Relaxed structures: Mo4S4SeTe3

One point defect at a time was put into Mo4S4SeTe3: Te vacancy (site 1 of 3); Li interstitial. The perfect cell has 36 atoms. Its lattice was held, and the atoms relaxed.

A neutral Te vacancy (site 1 of 3) in Mo4S4SeTe3 (P3m1), 36-atom cell, relaxed in PBE+D3(BJ) (VASP):
{"group": "P31m", "cell": {"a": 5.703, "c": 25.547}, "sites": [["Mo", "1a", 0, 0, 0.3735], ["Mo", "1a", 0, 0, 0.891], ["Mo", "2b", "1/3", "2/3", 0.3734], ["Mo", "2b", "1/3", "2/3", 0.891], ["Mo", "3c", 0, 0.3269, 0.1189], ["Mo", "3c", 0, 0.3333, 0.613], ["S", "1a", 0, 0, 0.0613], ["S", "2b", "1/3", "2/3", 0.0615], ["S", "3c", 0, 0.3328, 0.314], ["S", "3c", 0, 0.3332, 0.949], ["S", "3c", 0, 0.3334, 0.4328], ["Se", "1a", 0, 0, 0.5481], ["Se", "2b", "1/3", "2/3", 0.5481], ["Te", "1a", 0, 0, 0.6879], ["Te", "2b", "1/3", "2/3", 0.1947], ["Te", "2b", "1/3", "2/3", 0.6879], ["Te", "3c", 0, 0.3334, 0.8156]]}

A neutral Li interstitial in Mo4S4SeTe3 (P3m1), 36-atom cell, relaxed in PBE+D3(BJ) (VASP):
{"group": "P31m", "cell": {"a": 5.703, "c": 25.547}, "sites": [["Li", "1a", 0, 0, 0.0036], ["Mo", "3c", 0, 0.333, 0.8856], ["Mo", "3c", 0, 0.3333, 0.373], ["Mo", "3c", 0, 0.6667, 0.61], ["Mo", "3c", 0, 0.667, 0.122], ["S", "3c", 0, 0.3359, 0.0639], ["S", "3c", 0, 0.6639, 0.9436], ["S", "3c", 0, 0.6667, 0.4324], ["S", "3c", 0, 0.6667, 0.3138], ["Se", "3c", 0, 0.3333, 0.5452], ["Te", "3c", 0, 0.3333, 0.6849], ["Te", "3c", 0, 0.3335, 0.198], ["Te", "3c", 0, 0.6665, 0.8095]]}
